Relaxed structures: Ga2O3

In Ga2O3, a fraction x of the Ga atoms was replaced by Gd. Every composition used one cell of 10 atoms with 4 of these sites, and the atoms and the lattice relaxed.

GdGa3O6 (R3), spin-polarized, relaxed in LDA (VASP):
{"group": "R3", "cell": {"a": 5.172, "c": 13.526}, "sites": [["Ga", "3a", 0, 0, 0.1425], ["Ga", "3a", 0, 0, 0.3531], ["Ga", "3a", 0, 0, 0.6508], ["Gd", "3a", 0, 0, 0.8779], ["O", "9b", 0.0117, 0.6526, 0.4097], ["O", "9b", 0.0239, 0.422, 0.9155]]}

GdGaO3 (R3c), spin-polarized, relaxed in LDA (VASP):
{"group": "R3c", "cell": {"a": 5.405, "c": 12.884}, "sites": [["Ga", "6a", 0, 0, 0.1477], ["Gd", "6a", 0, 0, 0.3892], ["O", "18b", 0.0076, 0.4174, 0.9044]]}
